Relaxed structures: NaBiO3

The crystal structure of NaBiO3 was changed from R-3c to R-3, C2/m, R3c or Cc. The composition was held, and the atoms and the lattice relaxed within each structure's symmetry.

NaBiO3 (R-3c), unstable to distortion according to a learned potential, relaxed in LDA (CP2K):
{"group": "R-3c", "cell": {"a": 5.73, "c": 13.797}, "sites": [["Bi", "6b", 0, 0, 0], ["Na", "6a", 0, 0, 0.25], ["O", "18e", 0, 0.3886, 0.25]]}

NaBiO3 (R-3), relaxed in LDA (CP2K):
{"group": "R-3", "cell": {"a": 5.58, "c": 15.525}, "sites": [["Bi", "6c", 0, 0, 0.155], ["Na", "6c", 0, 0, 0.3619], ["O", "18f", 0.0197, 0.3875, 0.4232]]}

NaBiO3 (C2/m), relaxed in PBEsol (our DFT code):
{"group": "C2/m", "cell": {"a": 5.453, "b": 10.085, "c": 5.687, "beta": 103.2}, "sites": [["Bi", "4g", 0, 0.1608, 0], ["Na", "4h", 0, 0.3548, 0.5], ["O", "4i", 0.1895, 0, 0.2078], ["O", "8j", 0.2484, 0.297, 0.2248]]}

NaBiO3 (C2/m), relaxed in LDA (CP2K):
{"group": "C2/m", "cell": {"a": 5.426, "b": 10.071, "c": 5.52, "beta": 103.48}, "sites": [["Bi", "4g", 0, 0.1606, 0], ["Na", "4h", 0, 0.3594, 0.5], ["O", "4i", 0.194, 0, 0.2123], ["O", "8j", 0.2499, 0.2971, 0.2321]]}

NaBiO3 (R3c), started as R3c, relaxed in LDA (CP2K):
{"group": "R3c", "cell": {"a": 5.651, "c": 14.115}, "sites": [["Bi", "6a", 0, 0, 0.002], ["Na", "6a", 0, 0, 0.2262], ["O", "18b", 0.0218, 0.395, 0.2667]]}
